Relaxed structures: LiMoO2

One point defect at a time was put into LiMoO2: Li vacancy; Li-on-Mo antisite. The perfect cell has 28 atoms. Its lattice was held, and the atoms relaxed.

LiMoO2 (R-3m), relaxed in r2SCAN+SOC:
{"group": "R-3m", "cell": {"a": 2.769, "c": 16.071}, "sites": [["Li", "3a", 0, 0, 0], ["Mo", "3b", 0, 0, 0.5], ["O", "6c", 0, 0, 0.2532]]}

A neutral Li vacancy in LiMoO2 (R-3m), 28-atom cell, relaxed in r2SCAN:
{"group": "R-3", "cell": {"a": 7.324, "c": 16.072}, "sites": [["Li", "18f", 0.0557, 0.2538, 0.6679], ["Mo", "3b", 0, 0, 0.5], ["Mo", "18f", 0.0663, 0.264, 0.1649], ["O", "6c", 0, 0, 0.2355], ["O", "18f", 0.0471, 0.2313, 0.4082], ["O", "18f", 0.0582, 0.2461, 0.9127]]}

A neutral Li vacancy in LiMoO2 (R-3m), 28-atom cell, relaxed in PBEsol:
{"group": "R-3", "cell": {"a": 7.293, "c": 16.043}, "sites": [["Li", "18f", 0.0555, 0.2529, 0.6675], ["Mo", "3b", 0, 0, 0.5], ["Mo", "18f", 0.0636, 0.2599, 0.1651], ["O", "6c", 0, 0, 0.2388], ["O", "18f", 0.0473, 0.2318, 0.4092], ["O", "18f", 0.0574, 0.2457, 0.9135]]}

A neutral Li vacancy in LiMoO2 (R-3m), 28-atom cell, relaxed in r2SCAN+SOC:
{"group": "R-3", "cell": {"a": 7.325, "c": 16.071}, "sites": [["Li", "18f", 0.0556, 0.2538, 0.6679], ["Mo", "3b", 0, 0, 0.5], ["Mo", "18f", 0.0666, 0.2643, 0.1649], ["O", "6c", 0, 0, 0.2354], ["O", "18f", 0.047, 0.2311, 0.4081], ["O", "18f", 0.0584, 0.2462, 0.9126]]}

A neutral Li-on-Mo antisite in LiMoO2 (R-3m), 28-atom cell, relaxed in r2SCAN:
{"group": "R-3", "cell": {"a": 7.324, "c": 16.072}, "sites": [["Li", "3a", 0, 0, 0], ["Li", "3b", 0, 0, 0.5], ["Li", "18f", 0.048, 0.2298, 0.1575], ["Mo", "18f", 0.0365, 0.2194, 0.6678], ["O", "6c", 0, 0, 0.2396], ["O", "18f", 0.0407, 0.2381, 0.4201], ["O", "18f", 0.0487, 0.2468, 0.927]]}

A neutral Li-on-Mo antisite in LiMoO2 (R-3m), 28-atom cell, relaxed in PBEsol:
{"group": "R-3", "cell": {"a": 7.293, "c": 16.043}, "sites": [["Li", "3a", 0, 0, 0], ["Li", "3b", 0, 0, 0.5], ["Li", "18f", 0.0471, 0.2299, 0.158], ["Mo", "18f", 0.0367, 0.2212, 0.6676], ["O", "6c", 0, 0, 0.2408], ["O", "18f", 0.041, 0.2378, 0.42], ["O", "18f", 0.0489, 0.2462, 0.9264]]}

A neutral Li-on-Mo antisite in LiMoO2 (R-3m), 28-atom cell, relaxed in r2SCAN+SOC:
{"group": "R-3", "cell": {"a": 7.325, "c": 16.071}, "sites": [["Li", "3a", 0, 0, 0], ["Li", "3b", 0, 0, 0.5], ["Li", "18f", 0.0481, 0.2298, 0.1574], ["Mo", "18f", 0.0369, 0.2192, 0.6679], ["O", "6c", 0, 0, 0.2395], ["O", "18f", 0.0408, 0.2381, 0.4201], ["O", "18f", 0.0486, 0.2469, 0.927]]}
